Be2Si2N3Sb (C2)

This crystal was built from Be2Si2P3As (C2) by replacing As by Sb, then replacing P by N.

Structure relaxed by r2SCAN in our DFT code. Also run on that structure: the hybrid HSE06 (VASP). Relaxed separately: PBEsol (VASP).

Computing times, on virtual CPUs of a shared AMD EPYC server
Method | k-points | One run
r2SCAN (our DFT code) | 5×5×5 | 44 s on 1 CPU
PBEsol (VASP) | 5×5×5 | not given
r2SCAN+D3(BJ) (GPAW) | 5×5×5 | not given
RS-DDH (VASP) | 3×3×3 | not given
HSE06 (VASP) | 4×4×4 | not given
One run is the wall time to compute the 8-atom cell from scratch, at fixed geometry with those k-points, plus any analysis of its bands, orbitals and charges, which differs between methods. One run of RS-DDH (VASP) leaves out the run for its permittivity. Semilocal runs correct the energies, forces and stresses of HSE06 (VASP) for a coarse k-mesh, and a single run's time leaves them out.

An atom moved by 0.9 Å as the cell relaxed, so its bonds may not be those that it was built with. The cell's proportions changed by 49% as it relaxed. Spin-orbit coupling is left out of the properties listed below, though the crystal holds Sb. The HSE06 k-mesh is coarse, which can put its gap about 0.05 eV off.

The crystal is monoclinic (C2). Its primitive cell in fractional coordinates:
a, b, c = 5.051, 5.051, 5.774 Å; α, β, γ = 107.95°, 107.95°, 52.83°
Be 0.1162 0.0824 0.7015
Be 0.9176 0.8838 0.2985
Si 0.6704 0.6077 0.408
Si 0.3923 0.3296 0.592
N 0.7419 0.2581 0.5
N 0.031 0.5591 0.3973
N 0.4409 0.969 0.6027
Sb 0.247 0.753 0

Be has 2 N at 1.61 to 1.72 and 1 Sb at 2.43 Å; Si has 3 N at 1.70 to 1.79 and 1 Sb at 2.59 Å.

Property | r2SCAN | HSE06 | PBEsol
Band gap (eV) | 1.93 | 2.37 | 1.33
Formation energy (eV/atom) | −0.656 | n/a | −0.619
Volume per atom (Å³) | 13.78 | n/a | 13.70
Mean static permittivity | 10.4 | n/a | 12.0
Harmonic-mean electron mass (m_e) | n/a | 0.668 | n/a

In r2SCAN the gap is indirect; the valence edge is mainly N p and Sb p; the conduction edge is mainly Be p and Si p. The cohesive energies that follow leave out zero-point motion and spin-orbit coupling. Auxiliary-field quantum Monte Carlo (AFQMC, in our DFT code with VASP) gives a cohesive energy of 4.88 ± 0.05 eV/atom at the r2SCAN geometry, while PBEsol gives 5.25, r2SCAN gives 4.88, Hartree-Fock gives 3.01 and the RPA on Hartree-Fock's orbitals gives 4.54.

At 0 K, r2SCAN finds no imaginary vibration at the zone centre.